Relaxed structures: CoSe

A uniaxial stress strained CoSe along [0001]. Positive strain is tensile. The atoms and the rest of the lattice relaxed, so that the only stress is the imposed one.

CoSe (P63/mmc), -1.2% uniaxial strain along [0001], relaxed in PBEsol:
{"group": "P6_3/mmc", "cell": {"a": 3.562, "c": 5.042}, "sites": [["Co", "2a", 0, 0, 0], ["Se", "2c", "1/3", "2/3", 0.25]]}

CoSe (P63/mmc), -2.4% uniaxial strain along [0001], relaxed in PBEsol:
{"group": "P6_3/mmc", "cell": {"a": 3.576, "c": 4.981}, "sites": [["Co", "2a", 0, 0, 0], ["Se", "2c", "1/3", "2/3", 0.25]]}

CoSe (P63/mmc), -3.6% uniaxial strain along [0001], relaxed in PBEsol:
{"group": "P6_3/mmc", "cell": {"a": 3.589, "c": 4.919}, "sites": [["Co", "2a", 0, 0, 0], ["Se", "2c", "1/3", "2/3", 0.25]]}

CoSe (P63/mmc), -3.6% uniaxial strain along [0001], other dimensions held, relaxed in PBEsol:
{"group": "P6_3/mmc", "cell": {"a": 3.549, "c": 4.919}, "sites": [["Co", "2a", 0, 0, 0], ["Se", "2c", "1/3", "2/3", 0.25]]}
